Computed properties of Al3VO6 (R-3)

This crystal was built from Al2O3 (R-3c) by replacing 25% of the Al by Ga in an ordered pattern, then rearranging the Ga and Al atoms into a pattern of space group R-3, then replacing Ga by V.

The geometry is from PBEsol (VASP, 520 eV cutoff) under symmetry constraints. Values from the machine-learned potential SevenNet-l3i5 follow a separate relaxation.

Computing times, on virtual CPUs of a shared server
Method | k-points | One run
PBEsol (VASP) | 8×8×8 | 2.7 min on 16 CPUs
SevenNet-l3i5 | n/a | 2.1 s on 1 CPU
One run is the wall time to compute the 20-atom cell from scratch, at fixed geometry with those k-points, plus any analysis of its bands, orbitals and charges, which differs between methods.

The density of states is a broadened average over interpolated bands, and can be 20% or more from the value at the Fermi level itself. The orbitals' densities at the program's own Fermi level add up to more than the PBEsol density of states. Two such values in three are over 10% too low, and some by half. PBEsol often misses the gap of magnetic compounds like this one. Bulk Al3VO6 was computed with parallel spins. At its relaxed geometry under PBEsol, one antiparallel start ends about 90 meV per magnetic atom higher, and no other order was tried.

The crystal is trigonal, R-3 (No. 148, hexagonal axes), with a = 4.805 Å, c = 26.688 Å. Its sites are O 18f (0.0272, 0.3608, 0.2928), 18f (0.0090, 0.3117, 0.1215); V 6c (0, 0, 0.1738); Al 6c (0, 0, 0.3237), 6c (0, 0, 0.0722), 6c (0, 0, 0.4229).

At 0 K, SevenNet-l3i5 finds no imaginary vibration in a supercell of 80 atoms.

Property | PBEsol | SevenNet-l3i5
Formation energy (eV/atom) | −2.923 | n/a
Spin moment per atom (μB) | 0.20 | n/a
Volume per atom (Å³) | 8.89 | 9.25
Bulk modulus (GPa) | n/a | 224
Density of states within 0.4 eV of E_F (states/eV per atom) | 0.19 | n/a

It has no band gap in PBEsol, and the states at the Fermi level are mainly V d.